Relaxed structures: Y3RuIn3Ge2

Films of Y3RuIn3Ge2 with (10-10) faces were cut to different thicknesses. Each has the bulk's composition, and bare surfaces. Indices refer to the conventional cell of the ordered crystal (P-62m). The in-plane lattice was held at the bulk's, and all atoms relaxed.

Y3RuIn3Ge2 (P-62m), relaxed in PBEsol (Quantum ESPRESSO):
{"group": "P-62m", "cell": {"a": 7.228, "c": 4.274}, "sites": [["Ge", "2d", "1/3", "2/3", 0.5], ["In", "3g", 0, 0.2421, 0.5], ["Ru", "1a", 0, 0, 0], ["Y", "3f", 0, 0.5921, 0]]}

The (10-10) surface of Y3RuIn3Ge2 (P-62m), 6.3 Å film, relaxed in r2SCAN (VASP):
9
Lattice="7.2967 0 0 0 4.3181 0 0 0 18.1067" pbc="T T F"
Y 2.072 0 6.627
Ge 0.101 2.159 6.888
In 4.586 2.159 7.485
Ru 3.592 0 9.053
Y 6.635 0 9.053
In 1.792 2.159 9.053
In 4.586 2.159 10.622
Ge 0.101 2.159 11.219
Y 2.072 0 11.479

The (10-10) surface of Y3RuIn3Ge2 (P-62m), 6.3 Å film, relaxed in PBEsol (Quantum ESPRESSO):
9
Lattice="7.2286 0 0 0 4.2742 0 0 0 18.1067" pbc="T T F"
Y 2.065 0 6.648
Ge 0.096 2.137 6.889
In 4.547 2.137 7.494
Ru 3.553 0 9.053
Y 6.569 0 9.053
In 1.764 2.137 9.053
In 4.547 2.137 10.613
Ge 0.096 2.137 11.218
Y 2.065 0 11.458

The (10-10) surface of Y3RuIn3Ge2 (P-62m), 12.5 Å film, relaxed in r2SCAN (VASP):
18
Lattice="7.2967 0 0 0 4.3181 0 0 0 24.3677" pbc="T T F"
Y 2.065 0 6.669
Ge 0.087 2.159 6.945
In 4.587 2.159 7.437
Y 6.612 0 8.945
Ru 3.615 0 9.011
In 1.841 2.159 9.091
In 4.543 2.159 10.494
Ge 0.008 2.159 11.196
Y 2.179 0 11.61
Y 5.828 0 12.758
Ge 3.656 2.159 13.172
In 0.895 2.159 13.874
In 5.49 2.159 15.276
Y 2.963 0 15.422
Ru 7.264 0 15.357
In 0.939 2.159 16.93
Ge 3.735 2.159 17.422
Y 5.714 0 17.699

The (10-10) surface of Y3RuIn3Ge2 (P-62m), 12.5 Å film, relaxed in PBEsol (Quantum ESPRESSO):
18
Lattice="7.2286 0 0 0 4.2742 0 0 0 24.3677" pbc="T T F"
Y 2.065 0 6.716
Ge 0.086 2.137 6.98
In 4.543 2.137 7.468
Ru 3.58 0 9.048
Y 6.554 0 8.988
In 1.818 2.137 9.118
In 4.502 2.137 10.522
Ge 0.004 2.137 11.198
Y 2.148 0 11.62
Y 5.762 0 12.748
Ge 3.618 2.137 13.169
In 0.888 2.137 13.846
In 5.432 2.137 15.249
Ru 7.195 0 15.319
Y 2.939 0 15.379
In 0.928 2.137 16.899
Ge 3.7 2.137 17.388
Y 5.68 0 17.651

The (10-10) surface of Y3RuIn3Ge2 (P-62m), 18.8 Å film, relaxed in r2SCAN (VASP):
27
Lattice="7.2967 0 0 0 4.3181 0 0 0 30.6287" pbc="T T F"
Y 2.065 0 6.614
Ge 0.09 2.159 6.892
In 4.582 2.159 7.392
Y 6.611 0 8.902
Ru 3.619 0 8.981
In 1.834 2.159 9.047
In 4.533 2.159 10.457
Ge 7.29 2.159 11.131
Y 2.168 0 11.572
Y 5.823 0 12.729
Ge 3.661 2.159 13.186
In 0.889 2.159 13.79
Y 2.979 0 15.314
Ru 7.292 0 15.314
In 5.55 2.159 15.314
In 0.889 2.159 16.838
Ge 3.661 2.159 17.442
Y 5.823 0 17.9
Y 2.168 0 19.056
Ge 7.29 2.159 19.498
In 4.533 2.159 20.172
Ru 3.619 0 21.648
In 1.834 2.159 21.582
Y 6.611 0 21.727
In 4.582 2.159 23.237
Ge 0.09 2.159 23.736
Y 2.065 0 24.014

The (10-10) surface of Y3RuIn3Ge2 (P-62m), 18.8 Å film, relaxed in PBEsol (Quantum ESPRESSO):
27
Lattice="7.2286 0 0 0 4.2742 0 0 0 30.6287" pbc="T T F"
Y 2.065 0 6.702
Ge 0.092 2.137 6.965
In 4.545 2.137 7.468
Ru 3.585 0 9.049
Y 6.556 0 8.988
In 1.813 2.137 9.112
In 4.493 2.137 10.525
Ge 7.219 2.137 11.17
Y 2.142 0 11.622
Y 5.758 0 12.759
Ge 3.622 2.137 13.21
In 0.88 2.137 13.798
Y 2.95 0 15.314
Ru 7.224 0 15.314
In 5.484 2.137 15.314
In 0.88 2.137 16.83
Ge 3.622 2.137 17.419
Y 5.758 0 17.87
Y 2.142 0 19.007
Ge 7.219 2.137 19.458
In 4.493 2.137 20.103
In 1.813 2.137 21.517
Ru 3.585 0 21.58
Y 6.556 0 21.64
In 4.545 2.137 23.161
Ge 0.092 2.137 23.663
Y 2.065 0 23.927
